Computed properties of Ba2TiCrO6 (P4/mmm)

This crystal was built from Ba2TiMoO6 (P4/mmm; itself made from BaTiO3 by substitution) by replacing Mo by Cr.

Method
The geometry is from PBE (VASP, 520 eV cutoff) under symmetry constraints. Values from the machine-learned potential SevenNet-l3i5 follow a separate relaxation.

Computing times, on virtual CPUs of a shared server
Method | k-points | One run
PBE (VASP) | 8×8×4 | 4 min on 4 CPUs
SevenNet-l3i5 | n/a | under 1 s on 1 CPU
One run is the wall time to compute the 10-atom cell from scratch, at fixed geometry with those k-points, plus any analysis of its bands, orbitals and charges, which differs between methods.

A machine-learned potential finds that this structure, once disturbed, distorts and gains at least 5 meV per atom. The density of states is a broadened average over interpolated bands, and can be 20% or more from the value at the Fermi level itself. PBE often misses the gap of magnetic compounds like this one. The spins were started parallel, and another order may lie lower.

Structure
{"space_group": "P4/mmm (No. 123)", "abc_angstrom": [3.977, 3.977, 7.974], "angles": [90, 90, 90], "sites": [["O", "2f", 0, 0.5, 0], ["O", "2g", 0, 0, 0.2537], ["O", "2e", 0, 0.5, 0.5], ["Ti", "1a", 0, 0, 0], ["Cr", "1b", 0, 0, 0.5], ["Ba", "2h", 0.5, 0.5, 0.2537]]}

Properties
Property | PBE | SevenNet-l3i5
Formation energy (eV/atom) | −2.720 | n/a
Spin moment per atom (μB) | 0.20 | n/a
Volume per atom (Å³) | 12.61 | 13.06
Bulk modulus (GPa) | n/a | 152
Density of states at E_F (states/eV per atom) | 0.33 | n/a

It has no band gap in PBE, and the states at the Fermi level are mainly Cr d and O p.

Stability
At 0 K, SevenNet-l3i5 finds it unstable, with imaginary vibration at the zone centre (down to 194i cm⁻¹).